Crystal record: EuAuIn (Pnma)

The starting structure is Materials Project mp-19901.

VASP relaxed the atoms and the lattice in PBE+U, with PBE PAW potentials (In_d, Eu, Au), a 520 eV cutoff, Gaussian smearing of 0.1 eV, U = 6 eV on Eu f and 4×6×3 k-points along the computed cell's own vectors. The spins are collinear and spin–orbit coupling is left out, so no moment has an orbital part. An atom's moment is the part within a sphere round it, so the atoms' moments needn't add up to the cell's. In a test, a search of spin orders like the one below ended with antiparallel spins for three in four known antiferromagnets, and with parallel ones for seven in eight ferromagnets.

Computing times, on virtual CPUs of a shared Intel Xeon server
Method | k-points | Work | Runs | Total CPU time
PBE+U (VASP) | 4×6×3 | 1 cell of 12 atoms, relaxed | 7 | 35 h
A total includes any relaxation, mostly from another method's geometry, and further runs for band edges, spin states, other properties or references, whose cells and meshes can differ.

The PBE+U formation energy is against the pure elements, each relaxed by the same method, and has no fitted corrections. In a test on known compounds, such values lay typically 0.05 eV per atom from measured enthalpies, and over 0.18 in one case of ten. It doesn't show whether the crystal is stable against other compounds.

The crystal is orthorhombic, Pnma (No. 62), with a = 7.701 Å, b = 4.761 Å, c = 8.661 Å. These and the sites are of the conventional cell, and the computed one has 12 atoms.

Element | Site | Position | Spin moment in PBE+U (μB)
In | 4c | 0.1545, 1/4, 0.5645 | 0.00
Eu | 4c | 0.0272, 1/4, 0.1830 | 6.75
Au | 4c | 0.2238, 3/4, 0.3812 | −0.01

Net spin moment of the 12-atom cell: PBE+U gives 28.66 μB
Formation energy: PBE+U gives −0.663 eV/atom
Volume: PBE+U gives 26.46 Å³ per atom

In PBE+U the state given has parallel spins, and no gap or one of under 0.1 eV. Its spins started with sizes of 7 μB on Eu. The crystal was first relaxed from a start with parallel spins, and two other patterns of signs were then tried at that geometry. The first state is the one given. The nearest other had antiparallel spins that cancel, and lay 2 meV per atom of Eu above it. So small a difference leaves the true order open. The relaxation kept the symmetry of the atoms and their starting spins. Any distortions of under 0.02 Å were then averaged out.

The measured lattice constant b is 4.722 Å (Pöttgen, 1996; one of 2 reports), while PBE+U gives 4.761 Å. The measured lattice constant a is 7.552 Å (Pöttgen, 1996; one of 2 reports), while PBE+U gives 7.701 Å. The measured lattice constant c is 8.423 Å (Pöttgen, 1996; one of 2 reports), while PBE+U gives 8.661 Å.